Triclinic RbInBr6 from first principles

This crystal was derived from RbGaBr6 (P1) by replacing Ga by In.

Method
Our DFT code relaxed the cell in r2SCAN, with our DFT code's soft PAW datasets, plane waves to 500 eV, Gaussian smearing of 0.02 eV. A copy was also relaxed with the hybrid HSE06 (our DFT code) and PBEsol (our DFT code).

Computing times, on virtual CPUs of a shared AMD EPYC server
Method | k-points | One run
r2SCAN (our DFT code) | 6×4×4 | 2.2 min on 1 CPU
r2SCAN (VASP) | 6×4×4 | not given
PBEsol (our DFT code) | 6×4×4 | 87 s on 1 CPU
revTPSS (VASP) | 6×4×4 | not given
mBEEF (VASP) | 6×4×4 | not given
DD-r2SCANH (our DFT code) | 4×2×2 | 2.6 min on 1 CPU
HSE06 (our DFT code) | 3×2×2 | 82 s on 1 CPU
HSE06 (VASP) | 3×2×2 | not given
One run is the wall time to compute the 8-atom cell from scratch, at fixed geometry with those k-points, plus any analysis of its bands, orbitals and charges, which differs between methods. One run of DD-r2SCANH (our DFT code) leaves out the run for its permittivity. Semilocal runs correct the energies, forces and stresses of HSE06 (our DFT code) and HSE06 (VASP) for a coarse k-mesh, and a single run's time leaves them out.

The formation energy's elemental references include the Br2 molecule. The HSE06 k-mesh is coarse, which can put its gap about 0.05 eV off.

Structure
data_RbInBr6
_symmetry_space_group_name_H-M 'P1'
_symmetry_Int_Tables_number 1
_cell_length_a 6.431
_cell_length_b 6.884
_cell_length_c 7.708
_cell_angle_alpha 97.29
_cell_angle_beta 90.53
_cell_angle_gamma 105.42
loop_
_atom_site_label
_atom_site_fract_x
_atom_site_fract_y
_atom_site_fract_z
In1 0.6821 0.1596 0.4603
Br1 0.0695 0.1454 0.4499
Br2 0.8872 0.5295 0.1272
Br3 0.4975 0.9319 0.1901
Br4 0.08 0.5319 0.8589
Br5 0.5388 0.0474 0.7436
Br6 0.6647 0.5231 0.4361
Rb1 0.0327 0.0385 0.9741

Properties
Method | Band gap (eV) | Formation energy (eV/atom) | Volume per atom (Å³) | Bulk modulus (GPa)
r2SCAN | 2.48 | −1.158 | 40.75 | n/a
HSE06 | 3.60 | −1.044 | 44.93 | 3
PBEsol | 2.23 | −1.025 | 39.07 | 6

In r2SCAN the gap is indirect; the valence edge is mainly Br p; the conduction edge is mainly Br p. The hybrid DD-r2SCANH in our DFT code disagrees on the band gap, giving 4.91 eV. Local-orbital LDA in the program CP2K disagrees on the volume per atom, giving 34.88 Å³. The machine-learned potential SevenNet-l3i5 has no result, as it relaxes the crystal to another structure.

Stability
At 0 K, r2SCAN finds no imaginary vibration at the zone centre, though PBEsol finds a vibration that is very soft or unstable.